Relaxed structures: InGa6Sb7

One point defect at a time was put into InGa6Sb7: Ga vacancy (site 4 of 6); In-on-Ga antisite (site 5 of 6); Sb vacancy (site 7 of 7). The perfect cell has 42 atoms. Its lattice was held, and the atoms relaxed.

InGa6Sb7 (Cm), relaxed in r2SCAN:
{"group": "Cm", "cell": {"a": 7.583, "b": 4.38, "c": 25.188, "beta": 95.78}, "sites": [["Ga", "2a", 0.071, 0.5, 0.7132], ["Ga", "2a", 0.1439, 0, 0.4319], ["Ga", "2a", 0.2846, 0, 0.8538], ["Ga", "2a", 0.3575, 0.5, 0.5725], ["Ga", "2a", 0.4304, 0, 0.2914], ["Ga", "2a", 0.4981, 0.5, 0.9944], ["In", "2a", 0.2139, 0.5, 0.1419], ["Sb", "2a", 0.0357, 0.5, 0.6072], ["Sb", "2a", 0.1086, 0, 0.3259], ["Sb", "2a", 0.1763, 0.5, 0.0291], ["Sb", "2a", 0.2492, 0, 0.7478], ["Sb", "2a", 0.3221, 0.5, 0.4666], ["Sb", "2a", 0.3952, 0, 0.1858], ["Sb", "2a", 0.4628, 0.5, 0.8885]]}

InGa6Sb7 (started in Cm), relaxed in PBEsol (doubtful: it relaxed to a cell whose proportions differ from the given one's by over 8%):
42
Lattice="-0.0003 -7.5569 0.0002 6.5446 -3.7782 -0.0002 -0.0013 -2.5197 24.9565" pbc="T T T"
Ga 0 -7.557 0.143
Ga 4.363 -7.557 0.143
Ga 2.182 -3.778 0.143
Sb 0 -7.557 2.786
Sb 4.363 -7.557 2.785
Sb 2.181 -3.779 2.785
Ga 4.363 -10.076 3.65
Ga 2.181 -6.297 3.65
Ga 0 -2.519 3.65
Sb 4.363 -10.076 6.294
Sb 2.181 -6.298 6.294
Sb 0 -2.519 6.294
Ga 2.181 -8.816 7.156
Ga -0.001 -5.038 7.156
Ga 4.363 -5.038 7.156
Sb 2.181 -8.817 9.801
Sb -0.001 -5.038 9.801
Sb 4.362 -5.038 9.801
Ga -0.001 -7.557 10.663
Ga 4.362 -7.557 10.662
Ga 2.181 -3.779 10.662
Sb -0.001 -7.557 13.309
Sb 4.362 -7.557 13.309
Sb 2.181 -3.779 13.309
Ga 4.362 -10.076 14.172
Ga 2.181 -6.297 14.172
Ga -0.001 -2.519 14.172
Sb 4.362 -10.077 16.819
Sb 2.18 -6.298 16.819
Sb -0.001 -2.52 16.819
Ga 2.18 -8.817 17.679
Ga -0.001 -5.039 17.679
Ga 4.362 -5.038 17.679
Sb 2.181 -8.817 20.317
Sb -0.001 -5.038 20.317
Sb 4.362 -5.038 20.316
In -0.001 -7.557 21.433
In 4.362 -7.557 21.433
In 2.18 -3.779 21.433
Sb -0.001 -7.558 24.237
Sb 4.362 -7.558 24.236
Sb 2.181 -3.779 24.236

InGa6Sb7 (Cm), relaxed in r2SCAN+D3(BJ):
{"group": "Cm", "cell": {"a": 7.542, "b": 4.355, "c": 25.06, "beta": 95.75}, "sites": [["Ga", "2a", 0.0019, 0, 0.0056], ["Ga", "2a", 0.0695, 0.5, 0.7085], ["Ga", "2a", 0.1424, 0, 0.4274], ["Ga", "2a", 0.2154, 0.5, 0.1463], ["Ga", "2a", 0.3559, 0.5, 0.5681], ["Ga", "2a", 0.4289, 0, 0.2868], ["In", "2a", 0.286, 0, 0.8583], ["Sb", "2a", 0.0372, 0, 0.1116], ["Sb", "2a", 0.1047, 0.5, 0.8141], ["Sb", "2a", 0.1778, 0, 0.5334], ["Sb", "2a", 0.2507, 0.5, 0.2522], ["Sb", "2a", 0.3237, 0, 0.9709], ["Sb", "2a", 0.3913, 0.5, 0.674], ["Sb", "2a", 0.4642, 0, 0.3928]]}

A neutral Ga vacancy (site 4 of 6) in InGa6Sb7 (Cm), 42-atom cell, spin-polarized, relaxed in r2SCAN:
41
Lattice="0.0013 -7.5855 -0.0007 6.5686 -3.7939 0.0007 0.0045 -2.5262 25.0593" pbc="T T T"
Ga 0.002 -7.599 0.184
Ga 4.382 -7.6 0.174
Ga 2.19 -3.807 0.174
Sb 4.38 -7.619 2.844
Sb 2.192 -3.826 2.844
Sb 0.002 -7.624 2.859
Ga 4.38 -10.145 3.739
Ga 2.193 -6.352 3.738
Ga 0.002 -2.577 3.748
Sb 4.383 -10.181 6.405
Sb 2.189 -6.388 6.405
Sb 6.569 -6.393 6.42
Ga 2.19 -8.912 7.314
Ga 0.001 -5.148 7.336
Ga 4.382 -5.12 7.315
Sb 6.57 -9.039 10.02
Sb 2.01 -8.792 9.961
Sb 4.563 -5 9.961
Ga 4.35 -7.595 10.632
Ga 2.221 -3.802 10.633
Sb 0.003 -7.482 13.039
Sb 4.37 -7.522 13.321
Sb 2.202 -3.729 13.321
Ga 4.438 -10.074 14.122
Ga 2.136 -6.281 14.122
Ga 6.571 -6.187 14.074
Sb 4.396 -10.076 16.81
Sb 2.18 -6.283 16.811
Sb 0.003 -2.461 16.783
Ga 2.195 -8.809 17.681
Ga 0.004 -4.999 17.677
Ga 4.381 -5.016 17.682
Sb 2.196 -8.837 20.356
Sb 0.005 -5.032 20.353
Sb 4.381 -5.045 20.357
In 0.005 -7.565 21.491
In 4.384 -7.569 21.503
In 2.195 -3.776 21.503
Sb 0.006 -7.597 24.339
Sb 4.386 -7.596 24.345
Sb 2.194 -3.803 24.345

A neutral Ga vacancy (site 4 of 6) in InGa6Sb7 (Cm), 42-atom cell, spin-polarized, relaxed in PBEsol (doubtful: it relaxed to a cell whose proportions differ from the given one's by over 8%):
41
Lattice="-0.0003 -7.5569 0.0002 6.5446 -3.7782 -0.0002 -0.0013 -2.5197 24.9565" pbc="T T T"
Ga -0.001 -7.558 0.208
Ga 4.364 -7.561 0.189
Ga 2.179 -3.782 0.189
Sb 0 -7.569 2.877
Sb 4.363 -7.567 2.852
Sb 2.182 -3.789 2.852
Ga 4.356 -10.08 3.754
Ga 2.188 -6.302 3.754
Ga 0 -2.542 3.759
Sb 4.359 -10.1 6.415
Sb 2.185 -6.322 6.416
Sb 0 -2.557 6.422
Ga 2.171 -8.837 7.323
Ga 0 -5.088 7.338
Ga 4.373 -5.059 7.323
Sb 1.939 -8.692 9.976
Sb -0.001 -5.34 10.008
Sb 4.605 -4.913 9.975
Ga 4.363 -7.563 10.529
Ga 2.181 -3.784 10.529
Sb -0.001 -7.514 12.897
Sb 4.358 -7.53 13.233
Sb 2.185 -3.751 13.233
Ga 4.424 -10.082 14.013
Ga 2.119 -6.304 14.013
Ga -0.001 -2.418 13.993
Sb 4.377 -10.071 16.702
Sb 2.165 -6.292 16.702
Sb -0.001 -2.483 16.691
Ga 2.186 -8.807 17.585
Ga -0.001 -5.012 17.584
Ga 4.356 -5.028 17.585
Sb 2.186 -8.813 20.257
Sb -0.001 -5.025 20.256
Sb 4.356 -5.035 20.257
In -0.001 -7.551 21.411
In 4.363 -7.55 21.427
In 2.179 -3.772 21.427
Sb -0.002 -7.563 24.245
Sb 4.364 -7.559 24.255
Sb 2.178 -3.781 24.255

A neutral Ga vacancy (site 4 of 6) in InGa6Sb7 (Cm), 42-atom cell, spin-polarized, relaxed in r2SCAN+D3(BJ):
41
Lattice="0.0003 -7.5428 0.0004 6.5321 -3.7716 -0.0004 -0.0021 -2.5155 24.9341" pbc="T T T"
Ga 0 -7.561 0.194
Ga 4.356 -7.56 0.18
Ga 2.176 -3.789 0.18
Sb 4.353 -7.581 2.836
Sb 2.177 -3.809 2.836
Sb 0 -7.588 2.856
Ga 4.352 -10.092 3.729
Ga 2.179 -6.32 3.729
Ga -0.001 -2.57 3.742
Sb 4.354 -10.133 6.382
Sb 2.178 -6.361 6.382
Sb -0.001 -2.6 6.401
Ga 2.175 -8.871 7.287
Ga 0 -5.137 7.316
Ga 4.357 -5.1 7.288
Sb 1.971 -8.732 9.921
Sb 4.561 -4.961 9.923
Sb 0 -5.243 9.992
Ga 4.321 -7.552 10.567
Ga 2.213 -3.78 10.566
Sb 6.529 -11.196 12.938
Sb 4.34 -7.469 13.247
Sb 2.189 -3.697 13.246
Ga 4.414 -10.008 14.042
Ga 2.116 -6.236 14.04
Ga -0.001 -2.366 13.983
Sb 4.368 -10.017 16.716
Sb 2.162 -6.245 16.715
Sb -0.001 -2.443 16.681
Ga 2.177 -8.757 17.583
Ga -0.001 -4.964 17.579
Ga 4.353 -4.986 17.583
Sb 2.179 -8.789 20.245
Sb -0.002 -5.007 20.243
Sb 4.35 -5.018 20.245
In -0.001 -7.524 21.39
In 4.353 -7.526 21.402
In 2.175 -3.755 21.402
Sb -0.002 -7.563 24.222
Sb 4.353 -7.56 24.228
Sb 2.174 -3.789 24.227

A neutral In-on-Ga antisite (site 5 of 6) in InGa6Sb7 (Cm), 42-atom cell, relaxed in r2SCAN:
42
Lattice="0.0013 -7.5855 -0.0007 6.5686 -3.7939 0.0007 0.0045 -2.5262 25.0593" pbc="T T T"
Ga 6.562 -11.383 0.114
Ga 4.38 -7.578 0.114
Ga 2.198 -3.797 0.114
Sb 6.558 -11.386 2.762
Sb 4.38 -7.573 2.762
Sb 2.203 -3.8 2.762
Ga 4.381 -10.094 3.623
Ga 2.173 -6.332 3.622
Ga 0.019 -2.538 3.622
Sb 4.381 -9.999 6.268
Sb 2.092 -6.379 6.267
Sb 0.101 -2.586 6.267
Ga 2.192 -8.849 7.188
Ga 0.002 -5.056 7.188
In 4.381 -5.057 7.189
Sb 2.192 -8.849 9.849
Sb 0.003 -5.056 9.849
Sb 4.381 -5.057 9.981
Ga 0.02 -7.575 10.752
Ga 4.382 -7.604 10.751
Ga 2.175 -3.782 10.752
Sb 0.014 -7.578 13.4
Sb 4.382 -7.597 13.399
Sb 2.182 -3.786 13.401
Ga 4.383 -10.12 14.261
Ga 2.199 -6.317 14.261
Ga 6.565 -6.317 14.262
Sb 4.383 -10.116 16.909
Sb 2.198 -6.319 16.909
Sb 6.567 -6.32 16.91
Ga 2.192 -8.849 17.762
Ga 0.005 -5.056 17.762
Ga 4.382 -5.054 17.776
Sb 2.19 -8.851 20.4
Sb 0.008 -5.058 20.4
Sb 4.383 -5.052 20.411
In 0.007 -7.582 21.503
In 4.383 -7.587 21.482
In 2.191 -3.79 21.503
Sb 0.006 -7.583 24.32
Sb 4.384 -7.585 24.296
Sb 2.193 -3.791 24.321

A neutral In-on-Ga antisite (site 5 of 6) in InGa6Sb7 (Cm), 42-atom cell, relaxed in PBEsol (doubtful: it relaxed to a cell whose proportions differ from the given one's by over 8%):
42
Lattice="-0.0003 -7.5569 0.0002 6.5446 -3.7782 -0.0002 -0.0013 -2.5197 24.9565" pbc="T T T"
Ga 6.536 -11.339 0.117
Ga 4.363 -7.548 0.117
Ga 2.19 -3.783 0.117
Sb 6.532 -11.342 2.753
Sb 4.363 -7.544 2.753
Sb 2.193 -3.786 2.753
Ga 4.363 -10.056 3.608
Ga 2.164 -6.307 3.607
Ga 0.017 -2.529 3.607
Sb 4.362 -9.962 6.243
Sb 2.083 -6.355 6.242
Sb 0.098 -2.576 6.242
Ga 2.181 -8.816 7.161
Ga 0 -5.038 7.161
In 4.363 -5.038 7.158
Sb 2.18 -8.817 9.81
Sb -0.001 -5.038 9.81
Sb 4.362 -5.038 9.939
Ga 4.362 -7.576 10.701
Ga 0.016 -7.547 10.703
Ga 2.163 -3.768 10.702
Sb 0.009 -7.551 13.342
Sb 4.362 -7.569 13.34
Sb 2.17 -3.773 13.342
Ga 4.362 -10.083 14.197
Ga 2.188 -6.293 14.197
Ga 6.536 -6.293 14.197
Sb 4.362 -10.08 16.836
Sb 2.186 -6.296 16.836
Sb 6.538 -6.296 16.836
Ga 2.178 -8.818 17.682
Ga 0.001 -5.039 17.682
Ga 4.362 -5.036 17.697
Sb 2.176 -8.82 20.314
Sb 0.004 -5.042 20.314
Sb 4.363 -5.034 20.325
In 0.001 -7.556 21.432
In 4.362 -7.56 21.408
In 2.178 -3.777 21.432
Sb 0 -7.558 24.229
Sb 4.362 -7.559 24.202
Sb 2.18 -3.779 24.229

A neutral In-on-Ga antisite (site 5 of 6) in InGa6Sb7 (Cm), 42-atom cell, relaxed in r2SCAN+D3(BJ):
42
Lattice="0.0003 -7.5428 0.0004 6.5321 -3.7716 -0.0004 -0.0021 -2.5155 24.9341" pbc="T T T"
Ga 6.524 -11.319 0.114
Ga 4.355 -7.534 0.115
Ga 2.185 -3.776 0.115
Sb 6.52 -11.322 2.749
Sb 4.355 -7.53 2.75
Sb 2.189 -3.779 2.75
Ga 4.355 -10.037 3.605
Ga 2.16 -6.296 3.605
Ga 0.017 -2.525 3.605
Sb 4.354 -9.942 6.236
Sb 2.077 -6.344 6.236
Sb 0.099 -2.572 6.236
Ga 2.177 -8.8 7.154
Ga 0 -5.029 7.154
In 4.354 -5.029 7.153
Sb 2.176 -8.801 9.801
Sb -0.001 -5.029 9.801
Sb 4.354 -5.029 9.932
Ga 4.354 -7.563 10.697
Ga 0.017 -7.533 10.699
Ga 2.159 -3.762 10.698
Sb 4.354 -7.556 13.332
Sb 0.01 -7.537 13.334
Sb 2.165 -3.766 13.333
Ga 4.354 -10.065 14.189
Ga 2.184 -6.282 14.189
Ga 6.524 -6.283 14.188
Sb 4.354 -10.061 16.823
Sb 2.181 -6.285 16.823
Sb 6.526 -6.285 16.823
Ga 2.174 -8.802 17.671
Ga 0.001 -5.03 17.671
Ga 4.353 -5.027 17.684
Sb 2.171 -8.804 20.296
Sb 0.003 -5.032 20.296
Sb 4.353 -5.025 20.306
In 0.001 -7.542 21.4
In 4.353 -7.547 21.377
In 2.174 -3.771 21.399
Sb -0.001 -7.544 24.201
Sb 4.353 -7.545 24.176
Sb 2.175 -3.773 24.201

A neutral Sb vacancy (site 7 of 7) in InGa6Sb7 (Cm), 42-atom cell, relaxed in r2SCAN:
41
Lattice="0.0013 -7.5855 -0.0007 6.5686 -3.7939 0.0007 0.0045 -2.5262 25.0593" pbc="T T T"
Ga 4.374 -7.584 0.13
Ga 2.186 -3.791 0.13
Ga 6.568 -11.372 0.937
Sb 4.376 -7.584 2.763
Sb 2.2 -3.788 2.763
Ga 4.597 -10.23 3.406
Ga 1.992 -6.428 3.418
Ga 0.002 -2.318 3.423
Sb 4.42 -10.137 6.13
Sb 2.158 -6.342 6.138
Sb 0.003 -2.492 6.142
Ga 2.2 -8.853 7.048
Ga 0.003 -5.058 7.052
Ga 4.379 -5.058 7.051
Sb 2.207 -8.857 9.745
Sb 4.369 -5.064 9.747
Sb 0.003 -5.045 9.748
Ga 0.004 -7.588 10.619
Ga 4.384 -7.585 10.651
Ga 2.19 -3.792 10.651
Sb 0.004 -7.588 13.319
Sb 4.385 -7.584 13.339
Sb 2.19 -3.791 13.339
Ga 4.386 -10.115 14.223
Ga 2.19 -6.322 14.223
Ga 0.003 -2.525 14.244
Sb 4.385 -10.114 16.909
Sb 2.191 -6.321 16.91
Sb 6.571 -6.321 16.941
Ga 2.203 -8.843 17.82
Ga 0.004 -5.065 17.822
Ga 4.372 -5.051 17.822
Sb 6.57 -8.89 20.496
Sb 2.229 -8.826 20.493
Sb 4.341 -5.033 20.496
In 6.572 -11.439 21.672
In 4.437 -7.55 21.672
In 2.136 -3.756 21.675
Sb 6.569 -11.492 24.514
Sb 4.481 -7.523 24.514
Sb 2.085 -3.73 24.517

A neutral Sb vacancy (site 7 of 7) in InGa6Sb7 (Cm), 42-atom cell, relaxed in PBEsol (doubtful: it relaxed to a cell whose proportions differ from the given one's by over 8%):
41
Lattice="-0.0003 -7.5569 0.0002 6.5446 -3.7782 -0.0002 -0.0013 -2.5197 24.9565" pbc="T T T"
Ga 4.359 -7.554 0.129
Ga 2.18 -3.776 0.129
Ga 6.542 -11.331 1.122
Sb 4.364 -7.554 2.758
Sb 2.183 -3.773 2.758
Ga 4.63 -10.225 3.348
Ga 1.923 -6.442 3.355
Ga 0 -2.213 3.353
Sb 4.399 -10.099 6.067
Sb 2.148 -6.319 6.072
Sb 0.001 -2.484 6.07
Ga 2.183 -8.82 6.988
Ga 0 -5.042 6.99
Ga 4.364 -5.04 6.989
Sb 2.197 -8.827 9.682
Sb 0 -5.027 9.682
Sb 4.348 -5.049 9.682
Ga 0 -7.562 10.552
Ga 4.365 -7.559 10.59
Ga 2.179 -3.78 10.59
Sb -0.001 -7.563 13.251
Sb 4.366 -7.558 13.275
Sb 2.177 -3.779 13.275
Ga 4.366 -10.08 14.157
Ga 2.177 -6.302 14.158
Ga -0.001 -2.517 14.184
Sb 4.364 -10.078 16.841
Sb 2.178 -6.3 16.842
Sb -0.001 -2.52 16.879
Ga 2.192 -8.811 17.759
Ga -0.001 -5.051 17.761
Ga 4.35 -5.032 17.759
Sb 6.543 -8.866 20.43
Sb 2.224 -8.79 20.43
Sb 4.315 -5.011 20.43
In 6.542 -11.407 21.624
In 4.425 -7.518 21.625
In 2.115 -3.739 21.626
Sb 6.54 -11.486 24.456
Sb 4.493 -7.478 24.456
Sb 2.042 -3.699 24.458

A neutral Sb vacancy (site 7 of 7) in InGa6Sb7 (Cm), 42-atom cell, relaxed in r2SCAN+D3(BJ):
41
Lattice="0.0003 -7.5428 0.0004 6.5321 -3.7716 -0.0004 -0.0021 -2.5155 24.9341" pbc="T T T"
Ga 4.351 -7.539 0.131
Ga 2.175 -3.767 0.131
Ga 6.526 -11.306 1.034
Sb 4.35 -7.542 2.751
Sb 2.185 -3.768 2.751
Ga 4.596 -10.189 3.365
Ga 1.947 -6.412 3.373
Ga 0 -2.27 3.382
Sb 4.396 -10.083 6.079
Sb 2.139 -6.311 6.084
Sb 0.001 -2.476 6.091
Ga 2.187 -8.807 6.998
Ga 0 -5.029 7.002
Ga 4.349 -5.034 6.999
Sb 2.193 -8.81 9.683
Sb 0 -5.018 9.686
Sb 4.34 -5.038 9.684
Ga 0 -7.548 10.553
Ga 4.357 -7.544 10.591
Ga 2.175 -3.772 10.591
Sb -0.001 -7.548 13.244
Sb 4.357 -7.543 13.268
Sb 2.173 -3.772 13.268
Ga 4.357 -10.061 14.149
Ga 2.173 -6.289 14.149
Ga -0.001 -2.512 14.173
Sb 4.355 -10.059 16.824
Sb 2.173 -6.288 16.825
Sb -0.002 -2.515 16.86
Ga 2.187 -8.795 17.737
Ga -0.002 -5.04 17.739
Ga 4.341 -5.024 17.737
Sb 2.218 -8.774 20.4
Sb 6.529 -8.846 20.401
Sb 4.308 -5.002 20.4
In 6.53 -11.383 21.583
In 4.414 -7.504 21.585
In 2.112 -3.733 21.586
Sb 6.527 -11.448 24.414
Sb 4.469 -7.471 24.416
Sb 2.051 -3.699 24.418
